Relaxed structures: TiMo2ReS8

One point defect at a time was put into TiMo2ReS8: S vacancy (next to 1 Mo and 2 Ti); Ti-on-Mo antisite (site 1 of 2); S-on-Mo antisite (site 2 of 2). The perfect cell has 24 atoms. Its lattice was held, and the atoms relaxed.

A neutral S vacancy (next to 1 Mo and 2 Ti) in TiMo2ReS8 (Pmm2), 24-atom cell, relaxed in PBE+D3(BJ):
23
Lattice="0 6.3746 0 -5.5229 -3.1873 0 0 0 11.6646" pbc="T T T"
Mo -3.763 0 0.02
S -4.598 -1.621 1.541
S -4.598 1.621 1.541
S -1.84 3.187 1.545
S -3.67 3.187 4.208
S -3.777 0 4.346
S -0.92 1.595 4.293
S -0.92 4.779 4.293
Re -4.592 -1.724 5.827
Mo -1.856 0 5.825
Re -4.592 1.724 5.827
Mo -1.902 3.187 5.828
S -3.773 0 7.309
S -0.92 1.593 7.362
S -3.672 3.187 7.445
S -0.92 4.781 7.362
S -1.816 3.187 10.036
S -4.564 -1.581 10.095
S -4.564 1.581 10.095
S -1.797 0 10.438
Ti -0.864 1.735 11.608
Mo -3.664 3.187 11.637
Ti -0.864 4.64 11.608

A neutral Ti-on-Mo antisite (site 1 of 2) in TiMo2ReS8 (Pmm2), 24-atom cell, relaxed in PBE+D3(BJ):
{"group": "Amm2", "cell": {"a": 11.665, "b": 6.375, "c": 11.046}, "sites": [["Mo", "2a", 0, 0, 0.3317], ["Mo", "2a", 0, 0, 0.8318], ["Mo", "2b", 0.5, 0, 0.6655], ["Re", "4e", 0.5, 0.2496, 0.4176], ["S", "4c", 0.1333, 0, 0.1663], ["S", "4c", 0.1334, 0, 0.6665], ["S", "4c", 0.3691, 0, 0.3345], ["S", "4c", 0.3695, 0, 0.8344], ["S", "8f", 0.1307, 0.25, 0.4156], ["S", "8f", 0.3678, 0.2497, 0.5815], ["Ti", "2b", 0.5, 0, 0.166], ["Ti", "4d", 0, 0.2498, 0.0889]]}

A neutral S-on-Mo antisite (site 2 of 2) in TiMo2ReS8 (Pmm2), 24-atom cell, relaxed in PBE+D3(BJ):
24
Lattice="0 6.3746 0 -5.5229 -3.1873 0 0 0 11.6646" pbc="T T T"
S -4.621 -1.733 1.54
S -1.855 3.177 1.532
S -1.835 -0.011 1.559
S -4.712 1.587 1.599
S -3.696 3.172 4.231
S -3.76 -0.02 4.329
S -0.921 1.581 4.284
S -0.927 4.761 4.29
Re -4.61 -1.703 5.83
Mo -1.857 -0.015 5.83
Re -4.609 1.667 5.83
Mo -1.902 3.168 5.83
S -3.76 -0.02 7.331
S -0.921 1.581 7.376
S -3.696 3.172 7.429
S -0.927 4.761 7.37
S -4.621 -1.733 10.12
S -1.835 -0.011 10.101
S -4.712 1.587 10.061
S -1.855 3.177 10.129
S -3.308 0.592 11.662
Ti -0.898 1.584 11.662
Mo -3.716 3.126 11.662
Ti -0.929 4.798 11.662
